Monoclinic Ho18Co5Sn4 from first principles

The starting structure is that of Zr18Co5Sn4 (Pm), with Zr replaced by Ho.

Method
VASP relaxed the atoms and the lattice in PBE, with PBE PAW potentials (Co, Sn_d, Ho_3), a 520 eV cutoff, Gaussian smearing of 0.1 eV and 3×7×1 k-points along the computed cell's own vectors. The spins are collinear and spin–orbit coupling is left out, so no moment has an orbital part. An atom's moment is the part within a sphere round it, so the atoms' moments needn't add up to the cell's.

Computing times, on virtual CPUs of a shared Intel Xeon server
Method | k-points | Work | Runs | Total CPU time
PBE (VASP) | 3×7×1 | 1 cell of 27 atoms, relaxed | 9 | 21 h
A total includes any relaxation, mostly from another method's geometry, and further runs for band edges, spin states, other properties or references, whose cells and meshes can differ.

The 4f electrons of Ho are frozen in the core, as in Ho³⁺, so no computed moment includes theirs. By Hund's rules the free ion has 10 μB, from spin and orbit together, and a crystal's field can lower that. The PBE formation energy is against the pure elements, each relaxed by the same method, and has no fitted corrections. In a test on known compounds, such values lay typically 0.05 eV per atom from measured enthalpies, and over 0.18 in one case of ten. It doesn't show whether the crystal is stable against other compounds.

Results
Net spin moment of the 27-atom cell, without the 4f electrons of Ho: PBE gives 0.00 μB
Formation energy: PBE gives −0.353 eV/atom
Volume: PBE gives 25.44 Å³ per atom

In PBE the state given has no atom with a moment of 0.1 μB or more, and no gap or one of under 0.1 eV. Its spins started with sizes of 2.5 μB on Co. The crystal was first relaxed from a start with parallel spins, and two other patterns of signs were then tried at that geometry. Both ended with much the same moments as the first. An order that wasn't tried may lie lower. The relaxation kept the symmetry of the atoms and their starting spins. Any distortions of under 0.02 Å were then averaged out.

Structure
The crystal is monoclinic (Pm). Its 27-atom cell in extended XYZ format, in Å:
27
Lattice="8.6111 0 0.0154 0 3.622 0 -4.261 0 22.0112" pbc="T T T"
Co 8.555 1.811 0.198
Co 4.252 1.811 7.06
Co -0.19 1.811 14.875
Co 4.389 0 12.37
Co 0.007 0 19.375
Sn 4.383 0 2.32
Sn 0.044 0 9.95
Sn 4.271 0 17.157
Sn 0.148 0 4.87
Ho 2.335 0 21.992
Ho 2.305 0 7.522
Ho -2.163 0 14.783
Ho 5.506 0 5.565
Ho 0.788 0 13.048
Ho -3.407 0 20.254
Ho 1.241 0 1.667
Ho 5.333 0 8.946
Ho 1.092 0 16.392
Ho -0.764 1.811 7.373
Ho 3.534 1.811 14.281
Ho -0.627 1.811 21.428
Ho 7.102 1.811 2.81
Ho 2.908 1.811 10.79
Ho -1.445 1.811 17.871
Ho 2.772 1.811 4.564
Ho -2.205 1.811 11.8
Ho 2.124 1.811 19.1

Spin moments in μB, without the 4f electrons of Ho, in the same order of atoms:
PBE: 0.00 0.00 0.00 0.00 0.00 0.00 0.00 0.00 0.00 0.00 0.00 0.00 0.00 0.00 0.00 0.00 0.00 0.00 0.00 0.00 0.00 0.00 0.00 0.00 0.00 0.00 0.00